Computed properties of Ge4Ga4Bi4Se3S (P3m1)

Ge4Ga4Bi4Se3S was built from GeGaSbSe (P3m1) by replacing Sb by Bi, then replacing 25% of the Se by S in an ordered pattern.

VASP relaxed the cell in HSE06+D3, with PBE PAW potentials (S, Ga_d, Ge_d, Se, Bi_d), a 500 eV cutoff, Gaussian smearing of 0.1 eV, 25% exact exchange screened at 0.2 1/Å, and energies, forces and stresses corrected to twice the k-points along each axis by r2SCAN's change. A copy was also relaxed with r2SCAN+D3(BJ) (VASP) and rev-vdW-DF2 (VASP).

Computing times, on virtual CPUs of a shared Intel Xeon server
Method | k-points | One run
HSE06+D3 (VASP) | 2×2×2 | 18 min on 16 CPUs
rev-vdW-DF2 (VASP) | 4×5×5 | 3.8 min on 16 CPUs
r2SCAN+D3(BJ) (VASP) | 4×5×5 | 4.6 min on 12 CPUs
One run is the wall time to compute the 16-atom cell from scratch, at fixed geometry with those k-points, plus any analysis of its bands, orbitals and charges, which differs between methods. Semilocal runs correct the energies, forces and stresses of HSE06+D3 (VASP) for a coarse k-mesh, and a single run's time leaves them out.

Spin-orbit coupling is left out of the properties listed below, though the crystal holds Bi. The formation energy's elemental references include the S8 molecule. HSE06+D3 (VASP): In tests on layered crystals, this functional mostly had a layer's own lattice within 1%, but put the layers 2 to 3% too far apart. The HSE06+D3 k-mesh is coarse, which can put its gap about 0.05 eV off.

The crystal is trigonal (P3m1). Its primitive cell in POSCAR format:
Ge4Ga4Bi4Se3S
1.0
0 0 -8.1198
4.019 -6.9611 0
-4.019 -6.9611 0
Ga Ge S Se Bi
4 4 1 3 4
Direct
0.0095 0.0035 0.993
0.0095 0.0035 0.5035
0.0079 0.5 0
0.0095 0.493 0.5035
0.7115 0.0009 0.9982
0.7115 0.0009 0.5009
0.7094 0.5 0
0.7115 0.4982 0.5009
0.1177 0.1667 0.6667
0.134 0.1675 0.1662
0.134 0.6662 0.6675
0.134 0.6662 0.1662
0.5452 0.834 0.833
0.5503 0.8333 0.3333
0.5452 0.333 0.833
0.5452 0.333 0.334

Property | HSE06+D3 | r2SCAN+D3(BJ) | rev-vdW-DF2
Band gap (eV) | 0.54 | 0.38 | 0.15
Formation energy (eV/atom) | n/a | −0.215 | −0.173
Volume per atom (Å³) | 28.40 | 27.66 | 27.96
Harmonic-mean electron mass (m_e) | n/a | 0.560 | n/a

In HSE06+D3 the valence edge is mainly Bi p and Ge p.